Tetragonal Ir2NiGa from first principles

The starting structure is a calculated one from the Alexandria database (agm002226974).

We optimised the atoms and lattice with plane-wave r2SCAN in our DFT code, keeping the symmetry. For comparison we relaxed it with the hybrid HSE06 (our DFT code).

Computing times, on virtual CPUs of a shared AMD EPYC server
Method | k-points | One run
r2SCAN (our DFT code) | 8×8×12 | 33 s on 1 CPU
r2SCAN+rVV10 (VASP) | 8×8×12 | not given
HSE06 (our DFT code) | 7×7×10 | 43 s on 2 CPUs
HISS (our DFT code) | 7×7×10 | 44 s on 2 CPUs
PBEsol+DMFT (w2dynamics) | 20×14×14 | not given
One run is the wall time to compute the 4-atom cell from scratch, at fixed geometry with those k-points, plus any analysis of its bands, orbitals and charges, which differs between methods. DMFT's k-points and times are for primitive cells, which can have fewer atoms, and one run covers its bands and all the iterations of its loop.

The properties listed below are for a state with no moment on Ni. The plasma energy is the unscreened one, from the bands' slopes on the Fermi surface, which was sampled on a fine grid of its own, and not on the k-mesh. It is not the plasmon's energy, which is shifted by transitions between bands. Among metals that have been measured, Drude fits to optical data mostly come within 10% of such values for simple and noble metals. They are up to about 40% lower for transition metals and their compounds, and lower still for strongly correlated ones. The mean over directions is a root mean square. Spin-orbit coupling can matter with Ir: in tests on metals with 5d elements, it lowered the plasma energy by 5% typically and 17% at most. The product ρλ of resistivity and mean free path follows from the Fermi surface alone, which was sampled on a fine grid of its own, and not on the k-mesh. It assumes one mean free path λ for all electrons, and gives neither ρ nor λ by itself. The smaller it is, the less resistivity a thin film's or wire's surfaces add. As a guide to real films it is rough: among metals that have been measured, fits to resistivity against thickness match it for some, and are larger for most, at times tenfold. The mean over directions is a harmonic one. Spin-orbit coupling can matter with Ir: in tests on W and Pt, it raised ρλ by 10 to 25%. HSE06 tends to make a metal's bands too wide and its moments too large, so a GGA is often nearer to measurement.

The crystal is tetragonal (P4/mmm). Its primitive cell in extended XYZ format, in Å:
4
Lattice="4.1975 0 0 0 4.1975 0 0 0 2.9591" pbc="T T T"
Ni 0 0 0
Ga 2.099 2.099 0
Ir 0 2.099 1.48
Ir 2.099 0 1.48

Formation energy (eV/atom): r2SCAN gives −0.208, HSE06 gives −0.255
Volume per atom (Å³): r2SCAN gives 13.03, HSE06 gives 12.93
Drude plasma energy (mean over directions), in eV: r2SCAN gives 4.55
Resistivity times mean free path, ρλ (mean over directions), in 10⁻¹⁶ Ω m²: r2SCAN gives 9.96

It has no band gap in r2SCAN, and the states at the Fermi level are mainly Ir d and Ni d. It has none in HSE06 or HISS either. The machine-learned potential MACE-MPA-0 has no result, as it relaxes the parent to another structure. Dynamical mean-field theory (PBEsol+DMFT in w2dynamics; U = 8.5 eV and J = 0.93 eV on Ni d) describes the paramagnet at 600 K. Such results depend on U and J. The paramagnet is a Fermi liquid. It has a mass enhancement of 1.2 and no large unscreened d moment.

At 0 K, r2SCAN finds no imaginary vibration at the zone centre, though PBEsol in our DFT code finds an imaginary vibration in a supercell of 144 atoms, which may only come from too few k-points.